Relaxed structures: HfZrTa4Mo2C6

Biaxial strain was applied to HfZrTa4Mo2C6 in the (010) plane. Positive strain is tensile. Indices refer to the conventional cell of the ordered crystal (Pm). On the hexagonal axes of the simpler crystal in which Zr and Hf aren't told apart, (010) is of the type {11-20}. The atoms and the rest of the lattice relaxed, so that the only stress is the imposed one.

HfZrTa4Mo2C6 (Pm), -1.5% biaxial strain in the (010) plane, relaxed in r2SCAN:
{"group": "Pm", "cell": {"a": 5.334, "b": 3.16, "c": 10.285, "beta": 99.97}, "sites": [["C", "1a", 0.084, 0, 0.2411], ["C", "1a", 0.5009, 0, 0.5141], ["C", "1a", 0.9988, 0, 0.9898], ["C", "1b", 0.0052, 0.5, 0.5152], ["C", "1b", 0.4994, 0.5, 0.9896], ["C", "1b", 0.5786, 0.5, 0.24], ["Hf", "1b", 0.293, 0.5, 0.3814], ["Mo", "1a", 0.3736, 0, 0.1179], ["Mo", "1b", 0.8741, 0.5, 0.1183], ["Ta", "1a", 0.2098, 0, 0.6379], ["Ta", "1a", 0.6252, 0, 0.873], ["Ta", "1b", 0.1251, 0.5, 0.8734], ["Ta", "1b", 0.7095, 0.5, 0.6371], ["Zr", "1a", 0.7929, 0, 0.381]]}

HfZrTa4Mo2C6 (Pm), -1.5% biaxial strain in the (010) plane, relaxed in PBEsol:
{"group": "Pm", "cell": {"a": 5.302, "b": 3.144, "c": 10.219, "beta": 99.94}, "sites": [["C", "1a", 0.0838, 0, 0.2404], ["C", "1a", 0.5003, 0, 0.5144], ["C", "1a", 0.9998, 0, 0.9911], ["C", "1b", 0.0042, 0.5, 0.5154], ["C", "1b", 0.5005, 0.5, 0.9908], ["C", "1b", 0.579, 0.5, 0.2393], ["Hf", "1b", 0.2924, 0.5, 0.3809], ["Mo", "1a", 0.3746, 0, 0.1176], ["Mo", "1b", 0.875, 0.5, 0.1181], ["Ta", "1a", 0.2082, 0, 0.6376], ["Ta", "1a", 0.626, 0, 0.8733], ["Ta", "1b", 0.1258, 0.5, 0.8737], ["Ta", "1b", 0.7079, 0.5, 0.6368], ["Zr", "1a", 0.7925, 0, 0.3807]]}

HfZrTa4Mo2C6 (Pm), -1.5% biaxial strain in the (010) plane, relaxed in HSE06:
{"group": "Pm", "cell": {"a": 5.312, "b": 3.145, "c": 10.253, "beta": 99.96}, "sites": [["C", "1a", 0.083, 0, 0.24], ["C", "1a", 0.5015, 0, 0.5137], ["C", "1a", 0.999, 0, 0.9914], ["C", "1b", 0.0045, 0.5, 0.5145], ["C", "1b", 0.4996, 0.5, 0.9912], ["C", "1b", 0.5792, 0.5, 0.2392], ["Hf", "1b", 0.2931, 0.5, 0.3809], ["Mo", "1a", 0.3737, 0, 0.1177], ["Mo", "1b", 0.874, 0.5, 0.1181], ["Ta", "1a", 0.21, 0, 0.6376], ["Ta", "1a", 0.6248, 0, 0.8737], ["Ta", "1b", 0.1247, 0.5, 0.874], ["Ta", "1b", 0.7097, 0.5, 0.6369], ["Zr", "1a", 0.7932, 0, 0.3808]]}

HfZrTa4Mo2C6 (Pm), -0.75% biaxial strain in the (010) plane, relaxed in r2SCAN:
{"group": "Pm", "cell": {"a": 5.374, "b": 3.143, "c": 10.363, "beta": 99.97}, "sites": [["C", "1a", 0.0834, 0, 0.241], ["C", "1a", 0.5019, 0, 0.5141], ["C", "1a", 0.9973, 0, 0.9899], ["C", "1b", 0.0063, 0.5, 0.5152], ["C", "1b", 0.498, 0.5, 0.9897], ["C", "1b", 0.578, 0.5, 0.2399], ["Hf", "1b", 0.2935, 0.5, 0.3815], ["Mo", "1a", 0.3728, 0, 0.1179], ["Mo", "1b", 0.8734, 0.5, 0.1183], ["Ta", "1a", 0.2114, 0, 0.6376], ["Ta", "1a", 0.6247, 0, 0.8733], ["Ta", "1b", 0.1246, 0.5, 0.8737], ["Ta", "1b", 0.7112, 0.5, 0.6369], ["Zr", "1a", 0.7934, 0, 0.3811]]}

HfZrTa4Mo2C6 (Pm), -0.75% biaxial strain in the (010) plane, relaxed in PBEsol:
{"group": "Pm", "cell": {"a": 5.342, "b": 3.125, "c": 10.296, "beta": 99.94}, "sites": [["C", "1a", 0.083, 0, 0.2403], ["C", "1a", 0.5017, 0, 0.5143], ["C", "1a", 0.9982, 0, 0.9912], ["C", "1b", 0.0056, 0.5, 0.5154], ["C", "1b", 0.4989, 0.5, 0.9909], ["C", "1b", 0.5782, 0.5, 0.2392], ["Hf", "1b", 0.293, 0.5, 0.381], ["Mo", "1a", 0.3734, 0, 0.1176], ["Mo", "1b", 0.8739, 0.5, 0.1181], ["Ta", "1a", 0.2104, 0, 0.6373], ["Ta", "1a", 0.6253, 0, 0.8736], ["Ta", "1b", 0.1252, 0.5, 0.874], ["Ta", "1b", 0.7101, 0.5, 0.6365], ["Zr", "1a", 0.7931, 0, 0.3807]]}

HfZrTa4Mo2C6 (Pm), -0.75% biaxial strain in the (010) plane, relaxed in HSE06:
{"group": "Pm", "cell": {"a": 5.352, "b": 3.128, "c": 10.331, "beta": 99.96}, "sites": [["C", "1a", 0.0824, 0, 0.2399], ["C", "1a", 0.5025, 0, 0.5137], ["C", "1a", 0.9977, 0, 0.9915], ["C", "1b", 0.0056, 0.5, 0.5145], ["C", "1b", 0.4983, 0.5, 0.9913], ["C", "1b", 0.5786, 0.5, 0.2391], ["Hf", "1b", 0.2935, 0.5, 0.381], ["Mo", "1a", 0.3729, 0, 0.1177], ["Mo", "1b", 0.8734, 0.5, 0.1181], ["Ta", "1a", 0.2114, 0, 0.6373], ["Ta", "1a", 0.6246, 0, 0.874], ["Ta", "1b", 0.1245, 0.5, 0.8743], ["Ta", "1b", 0.7112, 0.5, 0.6366], ["Zr", "1a", 0.7935, 0, 0.3809]]}

HfZrTa4Mo2C6 (Pm), +0.75% biaxial strain in the (010) plane, relaxed in r2SCAN:
{"group": "Pm", "cell": {"a": 5.455, "b": 3.112, "c": 10.519, "beta": 99.97}, "sites": [["C", "1a", 0.0825, 0, 0.2408], ["C", "1a", 0.5035, 0, 0.5139], ["C", "1a", 0.9951, 0, 0.9901], ["C", "1b", 0.008, 0.5, 0.5151], ["C", "1b", 0.4957, 0.5, 0.9898], ["C", "1b", 0.577, 0.5, 0.2396], ["Hf", "1b", 0.2942, 0.5, 0.3816], ["Mo", "1a", 0.3723, 0, 0.1179], ["Mo", "1b", 0.873, 0.5, 0.1183], ["Ta", "1a", 0.2135, 0, 0.6369], ["Ta", "1a", 0.624, 0, 0.874], ["Ta", "1b", 0.1239, 0.5, 0.8744], ["Ta", "1b", 0.7133, 0.5, 0.6363], ["Zr", "1a", 0.7941, 0, 0.3813]]}

HfZrTa4Mo2C6 (Pm), +0.75% biaxial strain in the (010) plane, relaxed in PBEsol:
{"group": "Pm", "cell": {"a": 5.423, "b": 3.093, "c": 10.452, "beta": 99.94}, "sites": [["C", "1a", 0.0817, 0, 0.24], ["C", "1a", 0.5039, 0, 0.5142], ["C", "1a", 0.9954, 0, 0.9915], ["C", "1b", 0.0079, 0.5, 0.5153], ["C", "1b", 0.4961, 0.5, 0.9912], ["C", "1b", 0.5769, 0.5, 0.239], ["Hf", "1b", 0.2941, 0.5, 0.3811], ["Mo", "1a", 0.3717, 0, 0.1174], ["Mo", "1b", 0.8723, 0.5, 0.118], ["Ta", "1a", 0.2137, 0, 0.6366], ["Ta", "1a", 0.6243, 0, 0.8743], ["Ta", "1b", 0.1242, 0.5, 0.8747], ["Ta", "1b", 0.7135, 0.5, 0.6359], ["Zr", "1a", 0.7941, 0, 0.3809]]}

HfZrTa4Mo2C6 (Pm), +0.75% biaxial strain in the (010) plane, relaxed in HSE06:
{"group": "Pm", "cell": {"a": 5.433, "b": 3.099, "c": 10.487, "beta": 99.96}, "sites": [["C", "1a", 0.0814, 0, 0.2396], ["C", "1a", 0.504, 0, 0.5136], ["C", "1a", 0.9956, 0, 0.9917], ["C", "1b", 0.0072, 0.5, 0.5145], ["C", "1b", 0.4963, 0.5, 0.9915], ["C", "1b", 0.5775, 0.5, 0.2388], ["Hf", "1b", 0.294, 0.5, 0.3811], ["Mo", "1a", 0.3722, 0, 0.1177], ["Mo", "1b", 0.8727, 0.5, 0.1181], ["Ta", "1a", 0.2134, 0, 0.6365], ["Ta", "1a", 0.6242, 0, 0.8747], ["Ta", "1b", 0.1242, 0.5, 0.8751], ["Ta", "1b", 0.7132, 0.5, 0.636], ["Zr", "1a", 0.794, 0, 0.3811]]}

HfZrTa4Mo2C6 (Pm), +1.5% biaxial strain in the (010) plane, relaxed in r2SCAN:
{"group": "Pm", "cell": {"a": 5.496, "b": 3.098, "c": 10.598, "beta": 99.97}, "sites": [["C", "1a", 0.0822, 0, 0.2406], ["C", "1a", 0.5041, 0, 0.5139], ["C", "1a", 0.994, 0, 0.9902], ["C", "1b", 0.0087, 0.5, 0.5151], ["C", "1b", 0.4946, 0.5, 0.9899], ["C", "1b", 0.5767, 0.5, 0.2395], ["Hf", "1b", 0.2945, 0.5, 0.3817], ["Mo", "1a", 0.3724, 0, 0.1179], ["Mo", "1b", 0.8733, 0.5, 0.1183], ["Ta", "1a", 0.2142, 0, 0.6365], ["Ta", "1a", 0.6234, 0, 0.8743], ["Ta", "1b", 0.1234, 0.5, 0.8747], ["Ta", "1b", 0.7139, 0.5, 0.636], ["Zr", "1a", 0.7945, 0, 0.3814]]}

HfZrTa4Mo2C6 (Pm), +1.5% biaxial strain in the (010) plane, relaxed in PBEsol:
{"group": "Pm", "cell": {"a": 5.463, "b": 3.078, "c": 10.53, "beta": 99.94}, "sites": [["C", "1a", 0.0813, 0, 0.2398], ["C", "1a", 0.5048, 0, 0.5141], ["C", "1a", 0.9942, 0, 0.9916], ["C", "1b", 0.0089, 0.5, 0.5152], ["C", "1b", 0.4949, 0.5, 0.9914], ["C", "1b", 0.5765, 0.5, 0.2388], ["Hf", "1b", 0.2946, 0.5, 0.3812], ["Mo", "1a", 0.3713, 0, 0.1174], ["Mo", "1b", 0.872, 0.5, 0.1179], ["Ta", "1a", 0.2149, 0, 0.6362], ["Ta", "1a", 0.6237, 0, 0.8747], ["Ta", "1b", 0.1236, 0.5, 0.8751], ["Ta", "1b", 0.7146, 0.5, 0.6355], ["Zr", "1a", 0.7946, 0, 0.381]]}

HfZrTa4Mo2C6 (Pm), +1.5% biaxial strain in the (010) plane, relaxed in HSE06:
{"group": "Pm", "cell": {"a": 5.474, "b": 3.086, "c": 10.565, "beta": 99.96}, "sites": [["C", "1a", 0.0812, 0, 0.2395], ["C", "1a", 0.5047, 0, 0.5135], ["C", "1a", 0.9946, 0, 0.9919], ["C", "1b", 0.008, 0.5, 0.5144], ["C", "1b", 0.4952, 0.5, 0.9916], ["C", "1b", 0.5772, 0.5, 0.2387], ["Hf", "1b", 0.2944, 0.5, 0.3812], ["Mo", "1a", 0.3723, 0, 0.1176], ["Mo", "1b", 0.8729, 0.5, 0.118], ["Ta", "1a", 0.214, 0, 0.6361], ["Ta", "1a", 0.6237, 0, 0.8751], ["Ta", "1b", 0.1236, 0.5, 0.8754], ["Ta", "1b", 0.7139, 0.5, 0.6357], ["Zr", "1a", 0.7944, 0, 0.3812]]}

HfZrTa4Mo2C6 (Pm), +1.5% biaxial strain in the (010) plane, other dimensions held, relaxed in r2SCAN:
{"group": "Pm", "cell": {"a": 5.496, "b": 3.127, "c": 10.598, "beta": 99.97}, "sites": [["C", "1a", 0.0825, 0, 0.2406], ["C", "1a", 0.5034, 0, 0.5139], ["C", "1a", 0.9949, 0, 0.9899], ["C", "1b", 0.008, 0.5, 0.5151], ["C", "1b", 0.4955, 0.5, 0.9896], ["C", "1b", 0.577, 0.5, 0.2395], ["Hf", "1b", 0.2942, 0.5, 0.3817], ["Mo", "1a", 0.3726, 0, 0.118], ["Mo", "1b", 0.8734, 0.5, 0.1184], ["Ta", "1a", 0.2132, 0, 0.6363], ["Ta", "1a", 0.6241, 0, 0.8748], ["Ta", "1b", 0.1241, 0.5, 0.8751], ["Ta", "1b", 0.713, 0.5, 0.6357], ["Zr", "1a", 0.7941, 0, 0.3814]]}

HfZrTa4Mo2C6 (Pm), +1.5% biaxial strain in the (010) plane, other dimensions held, relaxed in PBEsol:
{"group": "Pm", "cell": {"a": 5.463, "b": 3.108, "c": 10.53, "beta": 99.94}, "sites": [["C", "1a", 0.0817, 0, 0.2398], ["C", "1a", 0.5039, 0, 0.5141], ["C", "1a", 0.9953, 0, 0.9914], ["C", "1b", 0.0079, 0.5, 0.5152], ["C", "1b", 0.496, 0.5, 0.9912], ["C", "1b", 0.5768, 0.5, 0.2388], ["Hf", "1b", 0.2941, 0.5, 0.3812], ["Mo", "1a", 0.3718, 0, 0.1175], ["Mo", "1b", 0.8726, 0.5, 0.118], ["Ta", "1a", 0.2135, 0, 0.636], ["Ta", "1a", 0.6246, 0, 0.8751], ["Ta", "1b", 0.1245, 0.5, 0.8755], ["Ta", "1b", 0.7132, 0.5, 0.6353], ["Zr", "1a", 0.7941, 0, 0.381]]}

HfZrTa4Mo2C6 (Pm), +1.5% biaxial strain in the (010) plane, other dimensions held, relaxed in HSE06:
{"group": "Pm", "cell": {"a": 5.474, "b": 3.113, "c": 10.565, "beta": 99.96}, "sites": [["C", "1a", 0.0814, 0, 0.2395], ["C", "1a", 0.504, 0, 0.5135], ["C", "1a", 0.9955, 0, 0.9916], ["C", "1b", 0.0072, 0.5, 0.5144], ["C", "1b", 0.4961, 0.5, 0.9914], ["C", "1b", 0.5774, 0.5, 0.2387], ["Hf", "1b", 0.294, 0.5, 0.3812], ["Mo", "1a", 0.3726, 0, 0.1178], ["Mo", "1b", 0.8731, 0.5, 0.1181], ["Ta", "1a", 0.2131, 0, 0.6359], ["Ta", "1a", 0.6243, 0, 0.8755], ["Ta", "1b", 0.1243, 0.5, 0.8758], ["Ta", "1b", 0.7129, 0.5, 0.6355], ["Zr", "1a", 0.794, 0, 0.3812]]}
